Relaxed structures: LaNi3Cu

One point defect at a time was put into LaNi3Cu: Ni vacancy (8-fold site); Ni vacancy (6-fold site). The perfect cell has 30 atoms. Its lattice was held, and the atoms relaxed.

LaNi3Cu (Imma), relaxed in r2SCAN:
{"group": "Imma", "cell": {"a": 4.743, "b": 8.211, "c": 8.252}, "sites": [["Cu", "4a", 0, 0, 0], ["La", "4e", 0, 0.25, 0.4518], ["Ni", "4e", 0, 0.25, 0.8211], ["Ni", "8g", 0.25, 0.013, 0.75]]}

LaNi3Cu (Imma), relaxed in PBEsol:
{"group": "Imma", "cell": {"a": 4.728, "b": 8.075, "c": 8.208}, "sites": [["Cu", "4a", 0, 0, 0], ["La", "4e", 0, 0.25, 0.4543], ["Ni", "4e", 0, 0.25, 0.8195], ["Ni", "8g", 0.25, 0.0085, 0.75]]}

A neutral Ni vacancy (8-fold site) in LaNi3Cu (Imma), 30-atom cell, relaxed in r2SCAN:
{"group": "Imm2", "cell": {"a": 8.211, "b": 14.229, "c": 8.252}, "sites": [["Cu", "4c", 0.2267, 0, 0.2482], ["Cu", "8e", 0.2452, 0.1664, 0.7522], ["La", "2a", 0, 0, 0.8087], ["La", "2b", 0, 0.5, 0.2152], ["La", "4d", 0, 0.1708, 0.1956], ["La", "4d", 0, 0.3435, 0.785], ["Ni", "2a", 0, 0, 0.4455], ["Ni", "4d", 0, 0.1643, 0.5717], ["Ni", "4d", 0, 0.3264, 0.4198], ["Ni", "8e", 0.2231, 0.4183, 0.503], ["Ni", "8e", 0.2377, 0.249, 0.5003], ["Ni", "8e", 0.2414, 0.0832, 0.4996]]}

A neutral Ni vacancy (8-fold site) in LaNi3Cu (Imma), 30-atom cell, relaxed in PBEsol:
{"group": "Imm2", "cell": {"a": 8.075, "b": 14.184, "c": 8.208}, "sites": [["Cu", "4c", 0.2264, 0, 0.2484], ["Cu", "8e", 0.2441, 0.1663, 0.7523], ["La", "2a", 0, 0, 0.8088], ["La", "2b", 0, 0.5, 0.2182], ["La", "4d", 0, 0.17, 0.1976], ["La", "4d", 0, 0.3434, 0.7824], ["Ni", "2a", 0, 0, 0.4487], ["Ni", "4d", 0, 0.1644, 0.5691], ["Ni", "4d", 0, 0.3245, 0.419], ["Ni", "8e", 0.2234, 0.4182, 0.5032], ["Ni", "8e", 0.2432, 0.249, 0.5003], ["Ni", "8e", 0.2464, 0.0831, 0.4998]]}

A neutral Ni vacancy (6-fold site) in LaNi3Cu (Imma), 30-atom cell, relaxed in r2SCAN:
{"group": "C2", "cell": {"a": 16.449, "b": 8.211, "c": 8.252, "beta": 120.11}, "sites": [["Cu", "4c", 0.082, 0.0809, 0.3375], ["Cu", "4c", 0.0827, 0.5843, 0.3333], ["Cu", "4c", 0.2496, 0.0802, 0.0022], ["La", "4c", 0.0838, 0.8285, 0.8841], ["La", "4c", 0.0851, 0.3285, 0.786], ["La", "4c", 0.2495, 0.8342, 0.4536], ["Ni", "2a", 0, 0.0949, 0], ["Ni", "2a", 0, 0.5671, 0], ["Ni", "2b", 0, 0.5973, 0.5], ["Ni", "4c", 0.0787, 0.8422, 0.515], ["Ni", "4c", 0.0822, 0.3313, 0.1605], ["Ni", "4c", 0.1655, 0.6012, 0.6647], ["Ni", "4c", 0.1666, 0.0725, 0.6675], ["Ni", "4c", 0.1669, 0.0973, 0.1708], ["Ni", "4c", 0.1674, 0.568, 0.1684], ["Ni", "4c", 0.2494, 0.8336, 0.824]]}

A neutral Ni vacancy (6-fold site) in LaNi3Cu (Imma), 30-atom cell, relaxed in PBEsol:
{"group": "C2", "cell": {"a": 16.388, "b": 8.075, "c": 8.208, "beta": 120.06}, "sites": [["Cu", "4c", 0.0808, 0.0863, 0.3241], ["Cu", "4c", 0.0827, 0.5801, 0.3324], ["Cu", "4c", 0.2494, 0.0864, 0.9965], ["La", "4c", 0.0844, 0.338, 0.785], ["La", "4c", 0.0848, 0.8377, 0.8806], ["La", "4c", 0.2496, 0.3321, 0.5428], ["Ni", "2a", 0, 0.5746, 0], ["Ni", "2b", 0, 0.0752, 0.5], ["Ni", "2b", 0, 0.5952, 0.5], ["Ni", "4c", 0.0789, 0.3253, 0.1403], ["Ni", "4c", 0.0823, 0.8348, 0.5041], ["Ni", "4c", 0.1653, 0.0892, 0.1628], ["Ni", "4c", 0.1655, 0.5712, 0.1664], ["Ni", "4c", 0.167, 0.0732, 0.6617], ["Ni", "4c", 0.168, 0.5945, 0.6669], ["Ni", "4c", 0.2484, 0.333, 0.1758]]}
